Computed properties of MgNiSn2H6 (Amm2)

MgNiSn2H6 was modelled from MgCoSn2H6 (Amm2; itself made from ZrCoH3 by substitution) by replacing Co by Cu, then replacing Cu by Ni.

rev-vdW-DF2: plane-wave DFT (VASP), gave the structure

Computing times, on virtual CPUs of a shared server
Method | k-points | One run
rev-vdW-DF2 (VASP) | 6×10×10 | 2.5 min on 12 CPUs
One run is the wall time to compute the 10-atom cell from scratch, at fixed geometry with those k-points, plus any analysis of its bands, orbitals and charges, which differs between methods.

A machine-learned potential finds that this structure, once disturbed, distorts and gains at least 11 meV per atom. The density of states is a broadened average over interpolated bands, and can be 20% or more from the value at the Fermi level itself. The properties listed below are for a state with no moment on Ni.

The crystal is orthorhombic (Amm2). Its primitive cell in JSON:
{"lattice_angstrom": [[5.4242, 0.0, 0.0], [0.0, 1.6253, 6.9922], [0.0, -1.6253, 6.9922]], "species": ["H", "H", "H", "H", "H", "H", "Mg", "Ni", "Sn", "Sn"], "fractional": [[0.5, 0.4429, 0.4429], [0.4243, 0.83, 0.83], [0.5757, 0.83, 0.83], [0.7597, 0.2287, 0.2287], [0.2403, 0.2287, 0.2287], [0.0, 0.5734, 0.5734], [0.0, 0.9992, 0.9992], [0.5, 0.9481, 0.9481], [0.0, 0.3174, 0.3174], [0.5, 0.6015, 0.6015]]}

Method | Formation energy (eV/atom) | Volume per atom (Å³) | Density of states at E_F (states/eV per atom)
rev-vdW-DF2 | 0.187 | 12.33 | 0.11

It has no band gap in rev-vdW-DF2, and the states at the Fermi level are mainly Ni d and Sn p. Local-orbital LDA in the program SIESTA has no result, as it relaxes the parent to another structure.

In rev-vdW-DF2 it is unstable against its elements.